Relaxed structures: CaCu4As2

In CaCu4As2, every As atom was replaced by P, Sb or Bi. Each began in the structure of CaCu4As2, and the atoms and the lattice relaxed within its symmetry.

CaCu4As2 (R-3m), relaxed in SOGGA (VASP):
{"group": "R-3m", "cell": {"a": 4.084, "c": 22.274}, "sites": [["As", "6c", 0, 0, 0.2528], ["Ca", "3a", 0, 0, 0], ["Cu", "6c", 0, 0, 0.144], ["Cu", "6c", 0, 0, 0.4387]]}

CaCu4P2 (R-3m), relaxed in SOGGA (VASP):
{"group": "R-3m", "cell": {"a": 3.959, "c": 21.976}, "sites": [["Ca", "3a", 0, 0, 0], ["Cu", "6c", 0, 0, 0.1436], ["Cu", "6c", 0, 0, 0.4319], ["P", "6c", 0, 0, 0.2495]]}

CaCu4P2 (R-3m), relaxed in r2SCAN+SOC (our DFT code):
{"group": "R-3m", "cell": {"a": 3.994, "c": 22.368}, "sites": [["Ca", "3a", 0, 0, 0], ["Cu", "6c", 0, 0, 0.1444], ["Cu", "6c", 0, 0, 0.4311], ["P", "6c", 0, 0, 0.2491]]}

CaCu4Sb2 (R-3m), unstable to distortion according to a learned potential, relaxed in PBEsol (our DFT code):
{"group": "R-3m", "cell": {"a": 4.273, "c": 23.642}, "sites": [["Ca", "3a", 0, 0, 0], ["Cu", "6c", 0, 0, 0.1415], ["Cu", "6c", 0, 0, 0.446], ["Sb", "6c", 0, 0, 0.2523]]}

CaCu4Sb2 (R-3m), unstable to distortion according to a learned potential, relaxed in SOGGA (VASP):
{"group": "R-3m", "cell": {"a": 4.259, "c": 23.569}, "sites": [["Ca", "3a", 0, 0, 0], ["Cu", "6c", 0, 0, 0.1416], ["Cu", "6c", 0, 0, 0.4462], ["Sb", "6c", 0, 0, 0.2524]]}

CaCu4Sb2 (R-3m), unstable to distortion according to a learned potential, relaxed in r2SCAN+SOC (our DFT code):
{"group": "R-3m", "cell": {"a": 4.308, "c": 23.945}, "sites": [["Ca", "3a", 0, 0, 0], ["Cu", "6c", 0, 0, 0.1416], ["Cu", "6c", 0, 0, 0.4462], ["Sb", "6c", 0, 0, 0.2515]]}

CaCu4Sb2 (R-3m), unstable to distortion according to a learned potential, relaxed in HSE06 (our DFT code):
{"group": "R-3m", "cell": {"a": 4.374, "c": 23.809}, "sites": [["Ca", "3a", 0, 0, 0], ["Cu", "6c", 0, 0, 0.1397], ["Cu", "6c", 0, 0, 0.4422], ["Sb", "6c", 0, 0, 0.251]]}

CaCu4Bi2 (R-3m), unstable to distortion according to a learned potential, relaxed in PBEsol (our DFT code):
{"group": "R-3m", "cell": {"a": 4.328, "c": 24.618}, "sites": [["Bi", "6c", 0, 0, 0.2544], ["Ca", "3a", 0, 0, 0], ["Cu", "6c", 0, 0, 0.1447], ["Cu", "6c", 0, 0, 0.4506]]}

CaCu4Bi2 (R-3m), unstable to distortion according to a learned potential, relaxed in SOGGA (VASP):
{"group": "R-3m", "cell": {"a": 4.314, "c": 24.499}, "sites": [["Bi", "6c", 0, 0, 0.2544], ["Ca", "3a", 0, 0, 0], ["Cu", "6c", 0, 0, 0.1446], ["Cu", "6c", 0, 0, 0.4505]]}

CaCu4Bi2 (R-3m), unstable to distortion according to a learned potential, relaxed in r2SCAN+SOC (our DFT code):
{"group": "R-3m", "cell": {"a": 4.34, "c": 25.123}, "sites": [["Bi", "6c", 0, 0, 0.2549], ["Ca", "3a", 0, 0, 0], ["Cu", "6c", 0, 0, 0.1474], ["Cu", "6c", 0, 0, 0.4516]]}

CaCu4Bi2 (R-3m), unstable to distortion according to a learned potential, relaxed in HSE06 (our DFT code):
{"group": "R-3m", "cell": {"a": 4.46, "c": 24.325}, "sites": [["Bi", "6c", 0, 0, 0.2533], ["Ca", "3a", 0, 0, 0], ["Cu", "6c", 0, 0, 0.1409], ["Cu", "6c", 0, 0, 0.4469]]}

CaCu4Bi2 (R-3m), unstable to distortion according to a learned potential, relaxed in LDA (CP2K):
{"group": "R-3m", "cell": {"a": 4.285, "c": 24.473}, "sites": [["Bi", "6c", 0, 0, 0.2556], ["Ca", "3a", 0, 0, 0], ["Cu", "6c", 0, 0, 0.1457], ["Cu", "6c", 0, 0, 0.4509]]}

CaCu4P2 (R-3m), held on the lattice of CaCu4As2, relaxed in r2SCAN (our DFT code):
{"group": "R-3m", "cell": {"a": 4.119, "c": 22.659}, "sites": [["Ca", "3a", 0, 0, 0], ["Cu", "6c", 0, 0, 0.1453], ["Cu", "6c", 0, 0, 0.4328], ["P", "6c", 0, 0, 0.2482]]}

CaCu4P2 (R-3m), held on the lattice of CaCu4As2, relaxed in PBEsol (our DFT code):
{"group": "R-3m", "cell": {"a": 4.092, "c": 22.371}, "sites": [["Ca", "3a", 0, 0, 0], ["Cu", "6c", 0, 0, 0.1445], ["Cu", "6c", 0, 0, 0.433], ["P", "6c", 0, 0, 0.2484]]}

CaCu4P2 (R-3m), held on the lattice of CaCu4As2, relaxed in SOGGA (VASP):
{"group": "R-3m", "cell": {"a": 4.084, "c": 22.273}, "sites": [["Ca", "3a", 0, 0, 0], ["Cu", "6c", 0, 0, 0.144], ["Cu", "6c", 0, 0, 0.4339], ["P", "6c", 0, 0, 0.2482]]}

CaCu4P2 (R-3m), held on the lattice of CaCu4As2, relaxed in r2SCAN+SOC (our DFT code):
{"group": "R-3m", "cell": {"a": 4.12, "c": 22.651}, "sites": [["Ca", "3a", 0, 0, 0], ["Cu", "6c", 0, 0, 0.1453], ["Cu", "6c", 0, 0, 0.4328], ["P", "6c", 0, 0, 0.2482]]}

CaCu4P2 (R-3m), held on the lattice of CaCu4As2, relaxed in HSE06 (our DFT code):
{"group": "R-3m", "cell": {"a": 4.171, "c": 22.667}, "sites": [["Ca", "3a", 0, 0, 0], ["Cu", "6c", 0, 0, 0.144], ["Cu", "6c", 0, 0, 0.4308], ["P", "6c", 0, 0, 0.2483]]}
